Relaxed structures: Al8As5Sb3

In Al8As5Sb3, one Sb atom in 6 (site 3 of 3) was replaced by Ge, Sn or Te. All runs used one cell of 32 atoms, in which the atoms and the lattice relaxed.

Al8As5Sb3 (P1), relaxed in r2SCAN (VASP):
32
Lattice="0.0002 -8.2987 -0.0002 9.0288 -2.0748 0.0024 0.4781 2.0749 10.7691" pbc="T T T"
As 1.348 -6.224 0.272
As 1.348 -2.075 0.272
Al 5.87 -8.299 1.353
Al 5.869 -4.15 1.353
As 7.194 -6.224 1.654
As 7.194 -2.075 1.654
Al 2.313 -6.224 2.548
Al 2.313 -2.075 2.548
Sb 3.851 -8.299 3.053
Sb 3.851 -4.149 3.053
Al 7.9 -6.224 4.019
Al 7.899 -2.074 4.019
Sb 0.422 -6.223 4.402
Sb 0.422 -2.074 4.402
Al 4.758 -4.149 5.564
Al 4.758 0 5.564
As 6.142 -6.224 5.766
As 6.142 -2.074 5.766
Al 1.481 -6.224 6.837
Al 1.481 -2.074 6.837
As 2.83 -4.149 7.116
As 2.83 0 7.116
Al 7.269 -6.224 7.976
Al 7.269 -2.075 7.976
As 8.607 -8.298 8.417
As 8.607 -4.149 8.417
Al 3.684 -4.149 9.413
Al 3.684 0 9.413
Sb 5.265 -6.224 9.721
Sb 5.265 -2.075 9.721
Al 9.499 -8.299 10.75
Al 9.499 -4.149 10.751

Al8As5Sb3 (P1), relaxed in PBEsol (VASP):
32
Lattice="0.0003 -8.2987 -0.0005 9.0194 -2.075 0.0009 0.4758 2.0753 10.7629" pbc="T T T"
As 1.347 -6.224 0.271
As 1.347 -2.075 0.272
Al 5.861 -8.299 1.35
Al 5.861 -4.15 1.35
As 7.186 -6.224 1.65
As 7.186 -2.075 1.65
Al 2.311 -6.224 2.548
Al 2.311 -2.075 2.549
Sb 3.848 -8.299 3.054
Sb 3.848 -4.149 3.054
Al 7.89 -6.224 4.014
Al 7.89 -2.075 4.015
Sb 0.42 -6.223 4.401
Sb 0.42 -2.074 4.401
Al 4.752 -4.149 5.562
Al 4.751 0 5.563
As 6.132 -6.223 5.76
As 6.132 -2.074 5.76
Al 1.478 -6.224 6.832
Al 1.478 -2.074 6.832
As 2.823 -4.149 7.111
As 2.823 0.001 7.111
Al 7.263 -6.224 7.967
Al 7.263 -2.075 7.967
As 8.595 -8.298 8.413
As 8.595 -4.149 8.413
Al 3.682 -4.149 9.408
Al 3.681 0 9.408
Sb 5.261 -6.224 9.711
Sb 5.261 -2.074 9.711
Al 9.49 -8.299 10.743
Al 9.49 -4.15 10.743

Ge substituting for Sb (site 3 of 3) in Al8As5Sb3 (P1), 1 in 6, relaxed in r2SCAN (VASP):
32
Lattice="0.0002 -8.1225 -0.0004 9.0982 -2.031 0.0235 0.5069 2.0311 10.7564" pbc="T T T"
As 1.363 -6.093 0.304
As 1.354 -2.03 0.278
Al 5.907 -8.119 1.377
Al 5.919 -4.066 1.401
As 7.278 -6.1 1.69
As 7.271 -2.023 1.69
Al 2.316 -2.03 2.551
Al 2.176 -6.094 2.655
Sb 3.882 -8.094 3.069
Sb 3.878 -4.091 3.07
Al 8.025 -6.24 4.046
Al 8.027 -1.882 4.044
Ge 0.487 -6.09 4.421
Sb 0.438 -2.03 4.398
Al 4.82 -4.058 5.564
Al 4.804 -0.003 5.577
As 6.229 -6.1 5.756
As 6.232 -2.023 5.758
Al 1.448 -6.088 6.69
Al 1.52 -2.035 6.821
As 2.88 -4.079 7.105
As 2.864 0.019 7.103
Al 7.35 -6.101 7.958
Al 7.349 -2.022 7.964
As 8.72 -8.122 8.405
As 8.706 -4.062 8.417
Al 3.684 -4.062 9.406
Al 3.686 0.003 9.393
Sb 5.355 -6.09 9.722
Sb 5.359 -2.03 9.736
Al 9.578 -8.112 10.743
Al 9.581 -4.072 10.751

Ge substituting for Sb (site 3 of 3) in Al8As5Sb3 (P1), 1 in 6, relaxed in PBEsol (VASP):
32
Lattice="0.0004 -8.128 -0.0006 9.0808 -2.0325 0.0155 0.4965 2.0327 10.7554" pbc="T T T"
As 1.365 -6.098 0.301
As 1.353 -2.031 0.278
Al 5.891 -8.125 1.369
Al 5.901 -4.069 1.395
As 7.264 -6.103 1.682
As 7.257 -2.025 1.683
Al 2.309 -2.03 2.555
Al 2.168 -6.099 2.651
Sb 3.872 -8.096 3.069
Sb 3.865 -4.096 3.068
Al 8.008 -6.248 4.038
Al 8.009 -1.878 4.037
Ge 0.487 -6.094 4.423
Sb 0.426 -2.031 4.397
Al 4.802 -4.061 5.56
Al 4.786 -0.003 5.575
As 6.21 -6.103 5.744
As 6.213 -2.025 5.745
Al 1.439 -6.091 6.695
Al 1.511 -2.036 6.819
As 2.866 -4.083 7.102
As 2.85 0.021 7.102
Al 7.328 -6.105 7.949
Al 7.326 -2.023 7.954
As 8.696 -8.127 8.398
As 8.68 -4.065 8.409
Al 3.681 -4.065 9.405
Al 3.682 0.001 9.395
Sb 5.338 -6.095 9.711
Sb 5.343 -2.032 9.726
Al 9.551 -8.118 10.735
Al 9.555 -4.075 10.74

Sn substituting for Sb (site 3 of 3) in Al8As5Sb3 (P1), 1 in 6, relaxed in r2SCAN (VASP):
32
Lattice="-0.0002 -8.1879 -0.0006 9.1197 -2.0468 0.0139 0.4968 2.0478 10.8071" pbc="T T T"
As 1.382 -6.14 0.257
As 1.372 -2.049 0.283
Al 5.931 -8.195 1.365
Al 5.93 -4.088 1.367
As 7.273 -6.138 1.657
As 7.284 -2.051 1.661
Al 2.317 -6.141 2.552
Al 2.339 -2.047 2.563
Sb 3.913 -8.183 3.065
Sb 3.912 -4.099 3.062
Al 7.939 -6.194 4.038
Al 7.939 -1.993 4.042
Sn 0.505 -6.14 4.429
Sb 0.435 -2.046 4.417
Al 4.789 -4.093 5.59
Al 4.798 0 5.595
As 6.199 -6.134 5.802
As 6.199 -2.053 5.802
Al 1.491 -6.141 6.858
Al 1.5 -2.045 6.869
As 2.87 -4.09 7.149
As 2.876 -0.002 7.161
Al 7.353 -6.147 8.006
Al 7.353 -2.039 8.005
As 8.715 -8.188 8.473
As 8.708 -4.092 8.457
Al 3.717 -4.086 9.435
Al 3.716 -0.006 9.454
Sb 5.346 -6.14 9.762
Sb 5.355 -2.047 9.765
Al 9.61 -8.182 10.799
Al 9.607 -4.097 10.795

Sn substituting for Sb (site 3 of 3) in Al8As5Sb3 (P1), 1 in 6, relaxed in PBEsol (VASP):
32
Lattice="0.0001 -8.1855 -0.0007 9.1071 -2.0465 0.0152 0.4975 2.0473 10.8018" pbc="T T T"
As 1.383 -6.138 0.255
As 1.372 -2.049 0.285
Al 5.921 -8.192 1.362
Al 5.919 -4.087 1.365
As 7.264 -6.136 1.657
As 7.275 -2.05 1.661
Al 2.312 -6.139 2.55
Al 2.334 -2.046 2.568
Sb 3.908 -8.178 3.069
Sb 3.906 -4.099 3.065
Al 7.931 -6.199 4.035
Al 7.93 -1.987 4.04
Sn 0.507 -6.139 4.432
Sb 0.427 -2.045 4.416
Al 4.78 -4.092 5.589
Al 4.79 0.001 5.596
As 6.191 -6.132 5.798
As 6.189 -2.052 5.799
Al 1.489 -6.141 6.857
Al 1.496 -2.043 6.862
As 2.862 -4.089 7.146
As 2.87 -0.001 7.16
Al 7.346 -6.145 8
Al 7.346 -2.039 7.998
As 8.703 -8.185 8.473
As 8.695 -4.091 8.456
Al 3.723 -4.084 9.429
Al 3.72 -0.007 9.452
Sb 5.341 -6.138 9.753
Sb 5.352 -2.046 9.758
Al 9.601 -8.181 10.796
Al 9.597 -4.096 10.79

Te substituting for Sb (site 3 of 3) in Al8As5Sb3 (P1), 1 in 6, relaxed in r2SCAN (VASP):
32
Lattice="0.0025 -8.353 0.0097 8.979 -2.0909 0.0148 0.4866 2.0755 10.7453" pbc="T T T"
As 1.316 -6.265 0.278
As 1.328 -2.087 0.263
Al 5.83 -8.352 1.361
Al 5.843 -4.186 1.364
As 7.152 -6.278 1.66
As 7.143 -2.082 1.655
Al 2.361 -6.269 2.497
Al 2.303 -2.094 2.519
Sb 3.82 -8.367 3.077
Sb 3.824 -4.171 3.073
Al 7.813 -6.201 4.014
Al 7.81 -2.165 4.011
Te 0.409 -6.267 4.409
Sb 0.45 -2.091 4.409
Al 4.769 -4.188 5.569
Al 4.751 -0.006 5.565
As 6.112 -6.283 5.779
As 6.108 -2.085 5.778
Al 1.539 -6.274 6.921
Al 1.496 -2.102 6.851
As 2.826 -4.181 7.102
As 2.816 -0.016 7.095
Al 7.263 -6.271 7.975
Al 7.259 -2.108 7.976
As 8.555 -8.365 8.406
As 8.561 -4.189 8.412
Al 3.677 -4.19 9.409
Al 3.676 -0.01 9.396
Sb 5.246 -6.277 9.706
Sb 5.243 -2.099 9.708
Al 9.463 -4.185 10.729
Al 9.461 -0.023 10.724

Te substituting for Sb (site 3 of 3) in Al8As5Sb3 (P1), 1 in 6, relaxed in PBEsol (VASP):
32
Lattice="0.0015 -8.3543 0.01 8.9766 -2.0902 0.0186 0.4912 2.0754 10.7403" pbc="T T T"
As 1.313 -6.266 0.28
As 1.327 -2.087 0.261
Al 5.824 -8.352 1.359
Al 5.842 -4.186 1.367
As 7.148 -6.281 1.659
As 7.138 -2.079 1.653
Al 2.362 -6.268 2.501
Al 2.305 -2.095 2.518
Sb 3.819 -8.368 3.082
Sb 3.825 -4.169 3.081
Al 7.813 -6.203 4.013
Al 7.809 -2.162 4.009
Te 0.413 -6.269 4.41
Sb 0.454 -2.091 4.409
Al 4.773 -4.187 5.572
Al 4.75 -0.007 5.566
As 6.11 -6.285 5.779
As 6.107 -2.083 5.78
Al 1.5 -2.103 6.848
Al 1.542 -6.275 6.916
As 2.827 -4.179 7.1
As 2.815 -0.02 7.093
Al 7.265 -6.27 7.973
Al 7.262 -2.108 7.975
As 8.552 -8.366 8.408
As 8.562 -4.189 8.415
Al 3.68 -4.191 9.407
Al 3.683 -0.011 9.392
Sb 5.248 -6.277 9.697
Sb 5.246 -2.101 9.704
Al 0.49 -2.095 10.71
Al 9.462 -0.022 10.722
